Monoclinic Cd2Sn2As3Sb from first principles

The starting structure is a calculated one from the Open Quantum Materials Database.

r2SCAN: meta-GGA DFT (our DFT code), gave the structure
HSE06: hybrid DFT (our DFT code), relaxed for itself
PBEsol: plane-wave DFT (our DFT code), relaxed for itself
PET-OMAD-S: machine-learned potential, relaxed for itself

Computing times, on virtual CPUs of a shared AMD EPYC server
Method | k-points | One run
r2SCAN (our DFT code) | 5×5×5 | 2.1 min on 1 CPU
r2SCAN (VASP) | 5×5×5 | not given
PBEsol (our DFT code) | 5×5×5 | 74 s on 1 CPU
MS2 (GPAW) | 5×5×5 | not given
TASK (VASP) | 5×5×5 | not given
HSE12 (VASP) | 3×3×3 | not given
HSE06 (our DFT code) | 3×3×3 | 63 s on 2 CPUs
PET-OMAD-S | n/a | under 1 s on 1 CPU
One run is the wall time to compute the 8-atom cell from scratch, at fixed geometry with those k-points, plus any analysis of its bands, orbitals and charges, which differs between methods. Semilocal runs correct the energies, forces and stresses of HSE06 (our DFT code) for a coarse k-mesh, and a single run's time leaves them out.

Spin-orbit coupling is left out of the properties listed below, though the crystal holds Sb. The HSE06 k-mesh is coarse, which can put its gap about 0.1 eV off.

The crystal is monoclinic (C2). Its primitive cell in extended XYZ format, in Å:
8
Lattice="6.8531 -3.118 -0.0031 6.8531 3.118 -0.0031 -2.8114 0 5.605" pbc="T T T"
As 5.447 -1.637 2.799
As 8.189 1.466 4.16
As 2.706 1.466 1.438
Cd -0.642 0 4.867
Cd 11.537 0 0.732
Sn 7.518 -0.143 2.168
Sn 3.377 -0.143 3.43
Sb 6.853 1.496 -0.003

Cd has 3 As at 2.65 to 2.68 and 1 Sb at 2.81 Å; Sn has 3 As at 2.63 to 2.65 and 1 Sb at 2.80 Å.

Property | r2SCAN | HSE06 | PBEsol | PET-OMAD-S
Band gap (eV) | 0.00 | 0.18 | 0.00 | n/a
Formation energy (eV/atom) | −0.164 | −0.167 | −0.056 | −0.056
Volume per atom (Å³) | 29.93 | 29.82 | 29.42 | 29.45
Bulk modulus (GPa) | n/a | n/a | 51 | 50
Shear modulus (GPa) | n/a | n/a | 22 | 23
Debye temperature from elasticity (K) | n/a | n/a | 212 | 216

It has no band gap in r2SCAN.

At 0 K, r2SCAN finds no imaginary vibration at the zone centre.